Relaxed structures: BaFCl

Shear strain was applied to BaFCl between [001] and [110]. The strain is the decrease of the right angle between them, in hundredths of a radian. Only the atoms relaxed in the strained cells.

BaFCl (P4/nmm), relaxed in HSE12s (our DFT code):
{"group": "P4/nmm", "origin": 2, "cell": {"a": 4.395, "c": 7.252}, "sites": [["Ba", "2c", 0.25, 0.25, 0.7966], ["Cl", "2c", 0.25, 0.25, 0.3522], ["F", "2a", 0.25, 0.75, 0]]}

BaFCl (P4/nmm), relaxed in vdW-DF-cx (SIESTA):
{"group": "P4/nmm", "origin": 2, "cell": {"a": 4.344, "c": 7.171}, "sites": [["Ba", "2c", 0.25, 0.25, 0.7937], ["Cl", "2c", 0.25, 0.25, 0.3523], ["F", "2a", 0.25, 0.75, 0]]}

BaFCl (P4/nmm), +1.2% shear strain between [001] and [110], relaxed in r2SCAN (our DFT code):
{"group": "C2/m", "cell": {"a": 6.23, "b": 6.23, "c": 7.239, "beta": 90.69}, "sites": [["Ba", "4i", 0.2482, 0.5, 0.7961], ["Cl", "4i", 0.2484, 0, 0.6495], ["F", "4g", 0, 0.2499, 0]]}

BaFCl (P4/nmm), +1.2% shear strain between [001] and [110], relaxed in PBEsol (our DFT code):
{"group": "C2/m", "cell": {"a": 6.144, "b": 6.144, "c": 7.165, "beta": 90.69}, "sites": [["Ba", "4i", 0.2482, 0.5, 0.7946], ["Cl", "4i", 0.2484, 0, 0.6477], ["F", "4g", 0, 0.2499, 0]]}

BaFCl (P4/nmm), +1.2% shear strain between [001] and [110], relaxed in r2SCAN+D4 (our DFT code):
{"group": "C2/m", "cell": {"a": 6.211, "b": 6.211, "c": 7.219, "beta": 90.69}, "sites": [["Ba", "4i", 0.2482, 0.5, 0.7956], ["Cl", "4i", 0.2484, 0, 0.6493], ["F", "4g", 0, 0.25, 0]]}

BaFCl (P4/nmm), +1.2% shear strain between [001] and [110], relaxed in HSE12s (our DFT code):
{"group": "C2/m", "cell": {"a": 6.215, "b": 6.215, "c": 7.251, "beta": 90.69}, "sites": [["Ba", "4i", 0.2482, 0.5, 0.7965], ["Cl", "4i", 0.2486, 0, 0.6478], ["F", "4g", 0, 0.2499, 0]]}

BaFCl (P4/nmm), +1.2% shear strain between [001] and [110], relaxed in HSE06 (our DFT code):
{"group": "C2/m", "cell": {"a": 6.235, "b": 6.235, "c": 7.28, "beta": 90.69}, "sites": [["Ba", "4i", 0.2482, 0.5, 0.7963], ["Cl", "4i", 0.2487, 0, 0.6475], ["F", "4g", 0, 0.2498, 0]]}

BaFCl (P4/nmm), +1.2% shear strain between [001] and [110], relaxed in vdW-DF-cx (SIESTA):
{"group": "C2/m", "cell": {"a": 6.144, "b": 6.144, "c": 7.171, "beta": 90.69}, "sites": [["Ba", "4i", 0.2481, 0.5, 0.7937], ["Cl", "4i", 0.2478, 0, 0.6477], ["F", "4g", 0, 0.2501, 0]]}

BaFCl (P4/nmm), +2.4% shear strain between [001] and [110], relaxed in r2SCAN (our DFT code):
{"group": "C2/m", "cell": {"a": 6.23, "b": 6.23, "c": 7.24, "beta": 91.38}, "sites": [["Ba", "4i", 0.2465, 0.5, 0.7961], ["Cl", "4i", 0.2469, 0, 0.6495], ["F", "4g", 0, 0.2499, 0]]}

BaFCl (P4/nmm), +2.4% shear strain between [001] and [110], relaxed in PBEsol (our DFT code):
{"group": "C2/m", "cell": {"a": 6.144, "b": 6.144, "c": 7.165, "beta": 91.38}, "sites": [["Ba", "4i", 0.2464, 0.5, 0.7946], ["Cl", "4i", 0.2467, 0, 0.6477], ["F", "4g", 0, 0.2498, 0]]}

BaFCl (P4/nmm), +2.4% shear strain between [001] and [110], relaxed in r2SCAN+D4 (our DFT code):
{"group": "C2/m", "cell": {"a": 6.212, "b": 6.211, "c": 7.219, "beta": 91.38}, "sites": [["Ba", "4i", 0.2465, 0.5, 0.7956], ["Cl", "4i", 0.2467, 0, 0.6493], ["F", "4g", 0, 0.2499, 0]]}

BaFCl (P4/nmm), +2.4% shear strain between [001] and [110], relaxed in HSE12s (our DFT code):
{"group": "C2/m", "cell": {"a": 6.215, "b": 6.215, "c": 7.251, "beta": 91.38}, "sites": [["Ba", "4i", 0.2464, 0.5, 0.7965], ["Cl", "4i", 0.2472, 0, 0.6478], ["F", "4g", 0, 0.2497, 0]]}

BaFCl (P4/nmm), +2.4% shear strain between [001] and [110], relaxed in HSE06 (our DFT code):
{"group": "C2/m", "cell": {"a": 6.236, "b": 6.235, "c": 7.28, "beta": 91.38}, "sites": [["Ba", "4i", 0.2464, 0.5, 0.7963], ["Cl", "4i", 0.2474, 0, 0.6475], ["F", "4g", 0, 0.2497, 0]]}

BaFCl (P4/nmm), +2.4% shear strain between [001] and [110], relaxed in vdW-DF-cx (SIESTA):
{"group": "C2/m", "cell": {"a": 6.144, "b": 6.144, "c": 7.172, "beta": 91.38}, "sites": [["Ba", "4i", 0.2461, 0.5, 0.7937], ["Cl", "4i", 0.2456, 0, 0.6476], ["F", "4g", 0, 0.2501, 0]]}

BaFCl (P4/nmm), +3.6% shear strain between [001] and [110], relaxed in r2SCAN (our DFT code):
{"group": "C2/m", "cell": {"a": 6.231, "b": 6.23, "c": 7.24, "beta": 92.06}, "sites": [["Ba", "4i", 0.2447, 0.5, 0.7961], ["Cl", "4i", 0.2453, 0, 0.6494], ["F", "4g", 0, 0.2498, 0]]}

BaFCl (P4/nmm), +3.6% shear strain between [001] and [110], relaxed in PBEsol (our DFT code):
{"group": "C2/m", "cell": {"a": 6.145, "b": 6.144, "c": 7.166, "beta": 92.06}, "sites": [["Ba", "4i", 0.2447, 0.5, 0.7946], ["Cl", "4i", 0.2453, 0, 0.6475], ["F", "4g", 0, 0.2499, 0]]}

BaFCl (P4/nmm), +3.6% shear strain between [001] and [110], relaxed in r2SCAN+D4 (our DFT code):
{"group": "C2/m", "cell": {"a": 6.212, "b": 6.211, "c": 7.22, "beta": 92.06}, "sites": [["Ba", "4i", 0.2447, 0.5, 0.7956], ["Cl", "4i", 0.2452, 0, 0.6492], ["F", "4g", 0, 0.2499, 0]]}

BaFCl (P4/nmm), +3.6% shear strain between [001] and [110], relaxed in HSE12s (our DFT code):
{"group": "C2/m", "cell": {"a": 6.216, "b": 6.215, "c": 7.252, "beta": 92.06}, "sites": [["Ba", "4i", 0.2446, 0.5, 0.7965], ["Cl", "4i", 0.2459, 0, 0.6477], ["F", "4g", 0, 0.2496, 0]]}

BaFCl (P4/nmm), +3.6% shear strain between [001] and [110], relaxed in HSE06 (our DFT code):
{"group": "C2/m", "cell": {"a": 6.236, "b": 6.235, "c": 7.281, "beta": 92.06}, "sites": [["Ba", "4i", 0.2446, 0.5, 0.7963], ["Cl", "4i", 0.2462, 0, 0.6474], ["F", "4g", 0, 0.2495, 0]]}

BaFCl (P4/nmm), +3.6% shear strain between [001] and [110], relaxed in vdW-DF-cx (SIESTA):
{"group": "C2/m", "cell": {"a": 6.145, "b": 6.144, "c": 7.172, "beta": 92.06}, "sites": [["Ba", "4i", 0.2441, 0.5, 0.7936], ["Cl", "4i", 0.2434, 0, 0.6475], ["F", "4g", 0, 0.2501, 0]]}
